Computed properties of Zr6GaZn (P-6m2)

This crystal was modelled from Zr6GaAl (P-6m2) by replacing Al by Zn.

How was it computed?
We optimised the atoms and lattice with plane-wave r2SCAN in our DFT code, keeping the symmetry. We then ran the hybrid HSE06 (our DFT code) on the result. For comparison we relaxed it with PBEsol (our DFT code) and the machine-learned potential PET-OMat-S.

Computing times, on virtual CPUs of a shared AMD EPYC server
Method | k-points | One run
r2SCAN (our DFT code) | 7×7×7 | 50 s on 1 CPU
PBEsol (our DFT code) | 7×7×7 | 32 s on 1 CPU
LAK (VASP) | 7×7×7 | not given
HSE06 (our DFT code) | 6×6×6 | 47 s on 6 CPUs
PET-OMat-S | n/a | under 1 s on 1 CPU
One run is the wall time to compute the 8-atom cell from scratch, at fixed geometry with those k-points, plus any analysis of its bands, orbitals and charges, which differs between methods.

HSE06 tends to make a metal's bands too wide and its moments too large, so a GGA is often nearer to measurement. The density of states is a broadened average over interpolated bands, and can be 20% or more from the value at the Fermi level itself.

Where are the atoms?
The crystal is hexagonal (P-6m2). Its primitive cell in extended XYZ format, in Å:
8
Lattice="6.1486 0 0 -3.0743 5.3249 0 0 0 5.0378" pbc="T T T"
Zn 0 3.55 2.519
Ga 0 0 0
Zr 1.491 2.689 0
Zr -1.491 2.689 0
Zr 0 5.272 0
Zr 4.67 0.854 2.519
Zr 1.479 0.854 2.519
Zr 3.074 3.617 2.519

What does the calculation predict?
Formation energy (eV/atom): r2SCAN gives −0.221, PBEsol gives −0.234, PET-OMat-S gives −0.200
Volume per atom (Å³): r2SCAN gives 20.62, PBEsol gives 19.88, PET-OMat-S gives 20.81
Bulk modulus (GPa): PBEsol gives 105, PET-OMat-S gives 95
Density of states at E_F (states/eV per atom): r2SCAN gives 1.00, HSE06 gives 0.91, PBEsol gives 1.04
Shear modulus (GPa): PBEsol gives 40, PET-OMat-S gives 40
Debye temperature from elasticity (K): PBEsol gives 293, PET-OMat-S gives 294

It has no band gap in r2SCAN, and the states at the Fermi level are mainly Zr d. It has none in HSE06 either.

What is known of its stability?
At 0 K, r2SCAN finds no imaginary vibration in a supercell of 64 atoms.